Relaxed structures: Pb7Se4Te3

One point defect at a time was put into Pb7Se4Te3: Pb-on-Se antisite (site 2 of 2); Te interstitial. The perfect cell has 28 atoms. Its lattice was held, and the atoms relaxed.

A neutral Pb-on-Se antisite (site 2 of 2) in Pb7Se4Te3 (Immm), 28-atom cell, relaxed in r2SCAN:
28
Lattice="-4.4674 6.3568 0 4.4674 6.3568 0 -2.2337 -3.1784 -15.67" pbc="T T T"
Te -2.234 0 -15.615
Te -4.467 3.178 -13.326
Te 0 3.178 -13.321
Pb -4.437 6.359 -13.241
Pb -0.03 6.355 -13.241
Se -2.234 0 -11.111
Se -2.234 6.357 -11.106
Pb -2.242 3.167 -10.993
Pb 2.242 3.19 -10.993
Se -4.467 3.178 -8.894
Se 0 3.178 -8.875
Pb -4.48 6.317 -8.946
Pb 0.013 6.397 -8.946
Se -2.234 6.357 -6.846
Se 2.234 6.357 -6.845
Pb -2.177 3.189 -6.728
Pb 2.177 3.168 -6.728
Pb 0.01 0.021 -4.717
Pb -0.01 6.336 -4.717
Se 0 3.178 -4.595
Pb 0 9.535 -4.512
Pb -2.149 3.181 -2.36
Pb 2.149 3.176 -2.36
Te -2.234 6.357 -2.315
Te 2.234 6.357 -2.326
Pb 0.01 6.378 -0.028
Te 0 9.535 -0.003
Pb -0.01 12.693 -0.028

A neutral Pb-on-Se antisite (site 2 of 2) in Pb7Se4Te3 (Immm), 28-atom cell, relaxed in PBEsol:
28
Lattice="-4.4108 6.2725 0 4.4108 6.2725 0 -2.2054 -3.1363 -15.4606" pbc="T T T"
Te -2.205 0 -15.378
Te -4.411 3.136 -13.163
Te 0 3.136 -13.151
Pb -4.378 6.274 -13.063
Pb -0.033 6.271 -13.063
Se -2.205 0 -10.972
Se -2.205 6.273 -10.953
Pb -2.212 3.125 -10.847
Pb 2.212 3.147 -10.847
Se -4.411 3.136 -8.773
Se 0 3.136 -8.762
Pb -4.423 6.244 -8.831
Pb 0.012 6.301 -8.831
Se -2.205 6.273 -6.761
Se 2.205 6.273 -6.753
Pb -2.167 3.145 -6.642
Pb 2.167 3.128 -6.642
Pb 0.01 0.04 -4.66
Pb -0.01 6.233 -4.66
Se 0 3.136 -4.53
Pb 0 9.409 -4.427
Pb -2.109 3.138 -2.309
Pb 2.109 3.135 -2.309
Te -2.205 6.273 -2.292
Te 2.205 6.273 -2.308
Pb 0.01 6.292 -0.03
Te 0 9.409 -0.002
Pb -0.01 12.525 -0.03

A neutral Te interstitial in Pb7Se4Te3 (Immm), 28-atom cell, relaxed in r2SCAN (doubtful: the cell, or its vacuum, may be too small for this result):
29
Lattice="-4.4674 6.3568 0 4.4674 6.3568 0 -2.2337 -3.1784 -15.67" pbc="T T T"
Te 0.007 3.197 -13.436
Te -4.474 3.161 -13.257
Pb -0.002 0.055 -13.035
Pb 0.004 6.367 -12.76
Pb -2.216 3.305 -11.073
Pb 2.215 3.299 -11.072
Se -2.176 -0.064 -10.926
Se -2.289 6.305 -10.935
Se -4.448 3.123 -9.01
Se -0.018 3.14 -8.979
Pb 0.004 0.156 -8.868
Pb -0.003 6.504 -8.868
Pb -2.237 3.326 -6.967
Pb 2.238 3.335 -6.967
Se 2.216 6.318 -6.857
Se -2.214 6.301 -6.826
Se 0.057 3.115 -4.909
Se -0.056 9.484 -4.9
Pb -0.019 0.121 -4.763
Pb 0.018 6.483 -4.763
Pb -2.23 3.188 -3.076
Pb 2.232 3.234 -2.8
Te -2.24 6.339 -2.578
Te 2.241 6.375 -2.399
Te 0.663 2.903 -0.083
Te -2.236 3.365 -0.083
Pb -0.12 6.136 -0.083
Te -0.672 9.256 -0.083
Pb 0.119 12.49 -0.083

A neutral Te interstitial in Pb7Se4Te3 (Immm), 28-atom cell, relaxed in PBEsol (doubtful: the cell, or its vacuum, may be too small for this result):
29
Lattice="-4.4108 6.2725 0 4.4108 6.2725 0 -2.2054 -3.1363 -15.4606" pbc="T T T"
Te 0.008 3.185 -13.289
Te -4.418 3.146 -13.108
Pb -0.004 0.066 -12.842
Pb 0.005 6.292 -12.573
Pb -2.178 3.201 -10.945
Pb 2.178 3.202 -10.94
Se -2.143 0.011 -10.766
Se -2.266 6.297 -10.777
Se -4.391 3.153 -8.912
Se -0.019 3.171 -8.874
Pb 0.01 0.125 -8.728
Pb -0.009 6.394 -8.745
Pb -2.215 3.258 -6.879
Pb 2.215 3.261 -6.896
Se -2.185 6.29 -6.712
Se 2.186 6.307 -6.75
Se 0.062 3.147 -4.858
Se -0.06 9.433 -4.846
Pb -0.027 0.066 -4.684
Pb 0.027 6.337 -4.679
Pb -2.2 3.156 -3.051
Pb 2.202 3.202 -2.782
Te -2.213 6.282 -2.516
Te 2.213 6.321 -2.335
Te 0.676 2.773 -0.082
Te -2.208 3.331 -0.082
Pb -0.109 5.935 -0.082
Te -0.684 9.042 -0.082
Pb 0.11 12.203 -0.082
